Relaxed structures: Cu4In3GaO8

In Cu4In3GaO8, one O atom in 16 (site 3 of 4) was replaced by N, S or Cl. All runs used one cell of 32 atoms, in which the atoms and the lattice relaxed.

Cu4In3GaO8 (P2/m), relaxed in HSE06:
{"group": "P2/m", "cell": {"a": 5.594, "b": 3.228, "c": 11.534, "beta": 90.28}, "sites": [["Cu", "2m", 0.3175, 0, 0.2461], ["Cu", "2n", 0.1553, 0.5, 0.7545], ["Ga", "1a", 0, 0, 0], ["In", "1c", 0, 0, 0.5], ["In", "1e", 0.5, 0.5, 0], ["In", "1h", 0.5, 0.5, 0.5], ["O", "2m", 0.3107, 0, 0.086], ["O", "2m", 0.3323, 0, 0.4056], ["O", "2n", 0.1484, 0.5, 0.9138], ["O", "2n", 0.1675, 0.5, 0.5947]]}

N substituting for O (site 3 of 4) in Cu4In3GaO8 (P2/m), 1 in 16, spin-polarized, relaxed in r2SCAN:
32
Lattice="0 -6.4494 0 5.5824 -3.2247 -0.0304 -0.0617 3.2247 11.5442" pbc="T T T"
In 2.796 -8.058 -0.015
In 2.796 -4.84 -0.015
Ga 0.005 0 0.01
O 4.764 -8.053 0.981
O 1.728 -6.449 0.985
O 4.764 -4.846 0.981
O 1.73 -3.225 0.988
Cu 4.783 -8.046 2.816
Cu 1.689 -6.449 2.848
Cu 4.783 -4.853 2.816
Cu 1.692 -3.225 2.83
O 4.631 -4.854 4.63
O 1.794 -3.225 4.647
O 4.631 -1.596 4.63
N 1.81 0 4.631
In 2.741 -4.86 5.709
In 2.741 -1.59 5.709
In 5.548 -6.449 5.765
In -0.006 0 5.751
O 3.69 -3.225 6.812
O 3.712 -6.449 6.891
O 0.887 -4.813 6.921
O 0.887 -1.637 6.921
Cu 3.793 -3.225 8.645
Cu 0.763 -1.646 8.723
Cu 3.841 0 8.696
Cu 0.763 1.646 8.723
O 3.796 -3.225 10.501
O 3.804 0 10.539
O 0.758 -1.612 10.552
O 0.758 1.612 10.552
Ga -0.06 0 11.537

N substituting for O (site 3 of 4) in Cu4In3GaO8 (P2/m), 1 in 16, spin-polarized, relaxed in PBEsol:
32
Lattice="0 -6.4443 0 5.5907 -3.2222 -0.0254 -0.0517 3.2222 11.5097" pbc="T T T"
In 2.798 -8.052 -0.014
In 2.798 -4.837 -0.014
Ga 0.004 0 0.016
O 4.768 -8.045 0.983
O 1.734 -6.444 0.996
O 4.768 -4.844 0.983
O 1.731 -3.222 0.99
Cu 4.78 -8.026 2.807
Cu 1.717 -6.444 2.844
Cu 4.78 -4.863 2.807
Cu 1.689 -3.222 2.822
O 4.64 -4.849 4.615
O 1.808 -3.222 4.631
O 4.64 -1.595 4.615
N 1.823 0 4.618
In 5.563 -6.444 5.746
In 2.754 -4.855 5.703
In 2.754 -1.589 5.703
In -0.002 0 5.729
O 3.704 -3.222 6.799
O 3.728 -6.444 6.878
O 0.894 -4.811 6.9
O 0.894 -1.633 6.9
Cu 3.813 -3.222 8.623
Cu 0.759 -1.658 8.698
Cu 3.875 0 8.675
Cu 0.759 1.658 8.698
O 3.809 -3.222 10.465
O 0.769 -1.616 10.518
O 3.819 0 10.506
O 0.769 1.616 10.518
Ga 5.538 -3.222 11.478

S substituting for O (site 3 of 4) in Cu4In3GaO8 (P2/m), 1 in 16, relaxed in r2SCAN:
32
Lattice="0 -6.5127 0 5.6268 -3.2563 0.1335 0.2737 3.2563 11.5661" pbc="T T T"
In 2.697 -4.881 0.08
In 2.697 -1.632 0.08
Ga 5.511 -6.513 0.173
O 1.557 -6.513 0.881
O 4.649 -8.118 1.149
O 4.649 -4.907 1.149
O 1.64 -3.256 1.09
Cu 0.985 0 2.688
Cu 1.873 -3.256 2.938
Cu 4.802 -8.119 2.989
Cu 4.802 -4.907 2.989
S 2.416 -6.513 4.221
O 5.008 -4.874 4.834
O 2.182 -3.256 4.776
O 5.008 -1.639 4.834
In 0.289 -3.256 5.794
In 0.326 0 5.765
In 3.127 -4.842 5.95
In 3.127 -1.671 5.95
O 1.199 -4.895 6.93
O 1.199 -1.617 6.93
O 4.032 -6.513 7.015
O 4.077 -3.256 7.025
Cu 1.05 -1.551 8.76
Cu 4.105 0 8.841
Cu 1.05 1.551 8.76
Cu 4.143 -3.256 8.861
O 0.996 -1.567 10.587
O 0.996 1.567 10.587
O 4.069 -3.256 10.695
O 4.082 0 10.682
Ga 5.787 0 11.625

S substituting for O (site 3 of 4) in Cu4In3GaO8 (P2/m), 1 in 16, relaxed in PBEsol:
32
Lattice="0 -6.5085 0 5.6298 -3.2542 0.1471 0.3031 3.2542 11.5134" pbc="T T T"
In 2.684 -4.879 0.088
In 2.684 -1.629 0.088
Ga 5.502 -6.508 0.187
O 1.544 -6.508 0.906
O 1.629 -3.254 1.101
O 4.638 -8.114 1.159
O 4.638 -4.903 1.159
Cu 0.982 0 2.717
Cu 1.87 -3.254 2.933
Cu 4.808 -8.101 2.986
Cu 4.808 -4.915 2.986
S 2.491 -6.508 4.17
O 5.038 -4.879 4.813
O 2.207 -3.254 4.752
O 5.038 -1.63 4.813
In 0.364 0 5.705
In 0.316 -3.254 5.776
In 3.152 -4.841 5.93
In 3.152 -1.667 5.93
O 1.22 -4.901 6.902
O 1.22 -1.607 6.902
O 4.059 -6.508 7.001
O 4.114 -3.254 6.996
Cu 1.055 -1.534 8.721
Cu 1.055 1.534 8.721
Cu 4.189 -3.254 8.823
Cu 4.14 0 8.816
O 1.017 -1.567 10.541
O 1.017 1.567 10.541
O 4.088 -3.254 10.649
O 4.1 0 10.643
Ga 5.805 0 11.6

S substituting for O (site 3 of 4) in Cu4In3GaO8 (P2/m), 1 in 16, relaxed in HSE06:
32
Lattice="0 -6.5297 0 5.6288 -3.2648 0.116 0.2369 3.2648 11.6034" pbc="T T T"
Ga 5.527 -6.53 0.148
In 2.713 -4.891 0.069
In 2.713 -1.639 0.069
O 1.577 -6.53 0.848
O 4.663 -8.143 1.131
O 4.663 -4.917 1.131
O 1.666 -3.265 1.08
Cu 1.038 0 2.653
Cu 1.892 -3.265 2.942
Cu 4.773 -8.141 2.985
Cu 4.773 -4.919 2.985
S 2.35 -6.53 4.293
O 4.976 -4.88 4.844
O 2.152 -3.265 4.799
O 4.976 -1.65 4.844
In 0.256 -3.265 5.803
In 0.286 0 5.81
In 3.099 -4.848 5.964
In 3.099 -1.682 5.964
O 1.174 -4.899 6.946
O 1.174 -1.631 6.946
O 4.001 -6.53 7.013
O 4.041 -3.265 7.039
Cu 1.055 -1.578 8.785
Cu 1.055 1.578 8.785
Cu 4.074 -3.265 8.883
Cu 4.053 0 8.851
O 0.975 -1.569 10.618
O 0.975 1.569 10.618
O 4.035 -3.265 10.723
O 4.05 0 10.701
Ga 5.761 0 11.636

Cl substituting for O (site 3 of 4) in Cu4In3GaO8 (P2/m), 1 in 16, relaxed in r2SCAN:
32
Lattice="0 -6.5335 0 5.6645 -3.2668 0.1036 0.2116 3.2668 11.607" pbc="T T T"
In 2.771 -4.893 0.07
In 2.771 -1.64 0.07
Ga 5.601 -6.534 0.159
O 1.641 -6.534 0.882
O 4.737 -8.135 1.133
O 4.737 -4.932 1.133
O 1.701 -3.267 1.086
Cu 0.815 0 2.607
Cu 1.888 -3.267 2.939
Cu 4.803 -8.139 2.969
Cu 4.803 -4.928 2.969
Cl 2.4 -6.534 4.098
O 4.928 -4.889 4.826
O 2.151 -3.267 4.794
O 4.928 -1.644 4.826
In 0.225 -3.267 5.789
In 0.181 0 5.825
In 3.085 -4.839 6.033
In 3.085 -1.694 6.033
O 1.141 -4.942 6.915
O 1.141 -1.591 6.915
O 3.984 -6.534 7.005
O 4.036 -3.267 7.096
Cu 1.007 -1.521 8.776
Cu 1.007 1.521 8.776
Cu 4.158 -3.267 8.925
Cu 4.083 0 8.853
O 0.985 -1.577 10.612
O 0.985 1.577 10.612
O 4.091 -3.267 10.743
O 4.099 0 10.698
Ga 5.839 -6.534 11.598

Cl substituting for O (site 3 of 4) in Cu4In3GaO8 (P2/m), 1 in 16, relaxed in PBEsol:
32
Lattice="0 -6.5273 0 5.6707 -3.2637 0.1196 0.2458 3.2637 11.5515" pbc="T T T"
In 2.751 -4.889 0.075
In 2.751 -1.638 0.075
Ga 5.594 -6.527 0.169
O 1.622 -6.527 0.904
O 4.726 -8.142 1.14
O 4.726 -4.913 1.14
O 1.684 -3.264 1.099
Cu 0.861 0 2.655
Cu 1.884 -3.264 2.934
Cu 4.822 -8.143 2.964
Cu 4.822 -4.912 2.964
Cl 2.501 -6.527 4.044
O 4.96 -4.891 4.804
O 2.178 -3.264 4.768
O 4.96 -1.637 4.804
In 0.253 -3.264 5.764
In 0.22 0 5.766
In 3.112 -4.837 6.013
In 3.112 -1.69 6.013
O 1.163 -4.94 6.891
O 1.163 -1.588 6.891
O 4.019 -6.527 6.991
O 4.08 -3.264 7.067
Cu 1.015 -1.502 8.736
Cu 1.015 1.502 8.736
Cu 4.12 0 8.823
Cu 4.212 -3.264 8.887
O 1.007 -1.572 10.563
O 1.007 1.572 10.563
O 4.113 -3.264 10.7
O 4.115 0 10.654
Ga 5.849 0 11.589

Cl substituting for O (site 3 of 4) in Cu4In3GaO8 (P2/m), 1 in 16, relaxed in HSE06:
32
Lattice="0 -6.5633 0 5.665 -3.2817 0.0588 0.119 3.2817 11.6468" pbc="T T T"
Ga 5.631 -6.563 0.125
In 2.818 -4.914 0.058
In 2.818 -1.649 0.058
O 1.694 -6.563 0.842
O 4.773 -8.153 1.109
O 4.773 -4.974 1.109
O 1.749 -3.282 1.062
Cu 0.759 0 2.513
Cu 1.892 -3.282 2.933
Cu 4.753 -8.146 2.953
Cu 4.753 -4.981 2.953
Cl 2.229 -6.563 4.16
O 4.852 -4.906 4.825
O 2.075 -3.282 4.813
O 4.852 -1.658 4.825
In 0.149 -3.282 5.808
In 0.094 0 5.887
In 3.016 -4.856 6.024
In 3.016 -1.707 6.024
O 1.083 -4.962 6.922
O 1.083 -1.601 6.922
O 3.902 -6.563 6.981
O 3.95 -3.282 7.093
Cu 0.986 -1.559 8.796
Cu 3.982 0 8.846
Cu 0.986 1.559 8.796
Cu 4.031 -3.282 8.932
O 0.928 -1.591 10.64
O 0.928 1.591 10.64
O 4.038 0 10.705
O 4.022 -3.282 10.754
Ga 0.145 -3.282 11.475
